Crystal record: PrNi6Ge6 (P6/mmm)

The starting structure is that of DyMn6Ge6 (P6/mmm), with Dy replaced by Pr, and Mn replaced by Ni.

VASP relaxed the atoms and the lattice in PBE, with PBE PAW potentials (Ni_pv, Ge_d, Pr_3), a 520 eV cutoff, Gaussian smearing of 0.1 eV and 6×6×3 k-points along the computed cell's own vectors. The spins are collinear and spin–orbit coupling is left out, so no moment has an orbital part. An atom's moment is the part within a sphere round it, so the atoms' moments needn't add up to the cell's.

Computing times, on virtual CPUs of a shared Intel Xeon server
Method | k-points | Work | Runs | Total CPU time
PBE (VASP) | 6×6×3 | 1 cell of 13 atoms, relaxed | 5 | 3.2 h
A total includes any relaxation, mostly from another method's geometry, and further runs for band edges, spin states, other properties or references, whose cells and meshes can differ.

The 4f electrons of Pr are frozen in the core, as in Pr³⁺, so no computed moment includes theirs. By Hund's rules the free ion has 3.2 μB, from spin and orbit together, and a crystal's field can lower that. The PBE formation energy is against the pure elements, each relaxed by the same method, and has no fitted corrections. In a test on known compounds, such values lay typically 0.05 eV per atom from measured enthalpies, and over 0.18 in one case of ten. It doesn't show whether the crystal is stable against other compounds.

The crystal is hexagonal (P6/mmm). Its 13-atom cell in POSCAR format:
PrNi6Ge6
1.0
5.2151 0 0
-2.6076 4.5164 0
0 0 7.9669
Ni Ge Pr
6 6 1
Direct
0.5 0.5 0.7478
0 0.5 0.2522
0.5 0 0.2522
0.5 0.5 0.2522
0 0.5 0.7478
0.5 0 0.7478
0 0 0.652
0.6667 0.3333 0
0.3333 0.6667 0
0.6667 0.3333 0.5
0.3333 0.6667 0.5
0 0 0.348
0 0 0

Spin moments in μB, without the 4f electrons of Pr, in the same order of atoms:
PBE: 0.00 0.00 0.00 0.00 0.00 0.00 0.00 0.00 0.00 0.00 0.00 0.00 0.00

Property | Method and value
Net spin moment of the 13-atom cell, without the 4f electrons of Pr | PBE gives 0.00 μB
Formation energy | PBE gives −0.343 eV/atom
Volume | PBE gives 14.43 Å³ per atom

In PBE the state given has no atom with a moment of 0.1 μB or more, and no gap or one of under 0.1 eV. Its spins started with sizes of 1.5 μB on Ni. The crystal was first relaxed from a start with parallel spins, and two other patterns of signs were then tried at that geometry. Both ended with much the same moments as the first. An order that wasn't tried may lie lower. The relaxation kept the symmetry of the atoms and their starting spins. Any distortions of under 0.02 Å were then averaged out.